Relaxed structures: NiSi

The outermost plane of Si on both faces of a (100) film of NiSi was replaced by Al or Ge. The film has 12 atoms in its cell. They relaxed, at the in-plane lattice that an earlier step gave it.

A (100) film of NiSi, about 8 Å thick, with Al for the outermost Si, relaxed in PBE (VASP):
12
Lattice="3.3349 0 0 0 5.64 0 0 0 19.8559" pbc="T T F"
Al 2.501 4.994 6.421
Ni 2.501 1.724 7.292
Ni 0.834 3.698 7.48
Si 0.834 0.489 8.171
Si 2.501 3.256 9.018
Ni 2.501 1.032 9.917
Ni 0.834 4.608 9.939
Si 0.834 2.384 10.838
Si 2.501 5.151 11.685
Ni 2.501 1.942 12.376
Ni 0.834 3.916 12.564
Al 0.834 0.646 13.435

A (100) film of NiSi, about 8 Å thick, with Ge for the outermost Si, relaxed in PBE (VASP):
12
Lattice="3.3349 0 0 0 5.64 0 0 0 19.8559" pbc="T T F"
Ge 2.501 5.109 6.268
Ni 2.501 1.721 7.308
Ni 0.834 3.78 7.441
Si 0.834 0.442 8.17
Si 2.501 3.265 9.006
Ni 2.501 1.028 9.879
Ni 0.834 4.612 9.977
Si 0.834 2.375 10.85
Si 2.501 5.198 11.686
Ni 2.501 1.86 12.415
Ni 0.834 3.919 12.548
Ge 0.834 0.531 13.588
